Relaxed structures: In3GaSbP3

One point defect at a time was put into In3GaSbP3: Ga vacancy; Sb-on-Ga antisite. The perfect cell has 32 atoms. Its lattice was held, and the atoms relaxed.

A neutral Ga vacancy in In3GaSbP3 (R3m), 32-atom cell, relaxed in r2SCAN:
{"group": "R3m", "cell": {"a": 16.809, "c": 10.368}, "sites": [["Ga", "9b", 0.0002, 0.5001, 0.008], ["In", "9b", 0.0689, 0.1378, 0.6585], ["In", "9b", 0.1585, 0.0792, 0.324], ["In", "18c", 0.0846, 0.4069, 0.6513], ["P", "9b", 0.0861, 0.1721, 0.4098], ["P", "9b", 0.1642, 0.0821, 0.075], ["P", "18c", 0.0957, 0.4215, 0.4042], ["Sb", "3a", 0, 0, 0.9677], ["Sb", "9b", 0.0022, 0.5011, 0.7533]]}

A neutral Ga vacancy in In3GaSbP3 (R3m), 32-atom cell, relaxed in LDA:
{"group": "R3m", "cell": {"a": 16.583, "c": 10.216}, "sites": [["Ga", "9b", 0.0005, 0.5003, 0.0084], ["In", "9b", 0.0681, 0.1361, 0.661], ["In", "9b", 0.1582, 0.0791, 0.3236], ["In", "18c", 0.0848, 0.4066, 0.6513], ["P", "9b", 0.0859, 0.1718, 0.4116], ["P", "9b", 0.1643, 0.0822, 0.074], ["P", "18c", 0.096, 0.422, 0.4038], ["Sb", "3a", 0, 0, 0.9608], ["Sb", "9b", 0.0023, 0.5012, 0.7531]]}

A neutral Sb-on-Ga antisite in In3GaSbP3 (R3m), 32-atom cell, relaxed in r2SCAN:
{"group": "R3m", "cell": {"a": 16.809, "c": 10.368}, "sites": [["Ga", "9b", 0.0032, 0.5016, 0.0122], ["In", "9b", 0.0865, 0.173, 0.6634], ["In", "9b", 0.1643, 0.0821, 0.3296], ["In", "18c", 0.0809, 0.4059, 0.6552], ["P", "9b", 0.0854, 0.1708, 0.414], ["P", "9b", 0.1839, 0.092, 0.0819], ["P", "18c", 0.09, 0.4125, 0.4096], ["Sb", "3a", 0, 0, 0.0494], ["Sb", "3a", 0, 0, 0.7752], ["Sb", "9b", 0.0053, 0.5026, 0.7612]]}

A neutral Sb-on-Ga antisite in In3GaSbP3 (R3m), 32-atom cell, relaxed in LDA:
{"group": "R3m", "cell": {"a": 16.583, "c": 10.216}, "sites": [["Ga", "9b", 0.0035, 0.5018, 0.0127], ["In", "9b", 0.0862, 0.1724, 0.6635], ["In", "9b", 0.1641, 0.082, 0.3297], ["In", "18c", 0.0808, 0.406, 0.6545], ["P", "9b", 0.0852, 0.1704, 0.4141], ["P", "9b", 0.1839, 0.0919, 0.0818], ["P", "18c", 0.09, 0.4127, 0.409], ["Sb", "3a", 0, 0, 0.0527], ["Sb", "3a", 0, 0, 0.777], ["Sb", "9b", 0.0054, 0.5027, 0.7613]]}
